CoBi2Se4 (R-3m)

The starting structure is that of MnBi2Te4 (R-3m), with Mn replaced by Co and Te replaced by Se.

Method
We optimised the atoms and lattice with plane-wave rev-vdW-DF2 in VASP, keeping the symmetry.

Computing times, on virtual CPUs of a shared server
Method | k-points | One run
rev-vdW-DF2 (VASP) | 11×11×11 | 9.2 min on 16 CPUs
One run is the wall time to compute the 7-atom cell from scratch, at fixed geometry with those k-points, plus any analysis of its bands, orbitals and charges, which differs between methods.

The density of states is a broadened average over interpolated bands, and can be 20% or more from the value at the Fermi level itself. The spins were started parallel, and another order may lie lower.

Structure
The crystal is trigonal (R-3m). Its primitive cell in fractional coordinates:
a, b, c = 3.942, 3.942, 12.816 Å; α, β, γ = 90°, 98.85°, 120°
Co 0 0 0
Se 0.7385 0.8692 0.6077
Se 0.2615 0.1308 0.3923
Se 0.3925 0.6962 0.0887
Se 0.6075 0.3038 0.9113
Bi 0.1611 0.5806 0.7417
Bi 0.8389 0.4194 0.2583

Properties
Formation energy (eV/atom): rev-vdW-DF2 gives −0.216
Spin moment per atom (μB): rev-vdW-DF2 gives 0.14
Volume per atom (Å³): rev-vdW-DF2 gives 24.24
Density of states at E_F (states/eV per atom): rev-vdW-DF2 gives 0.35

It has no band gap in rev-vdW-DF2, and the states at the Fermi level are mainly Co d and Se p.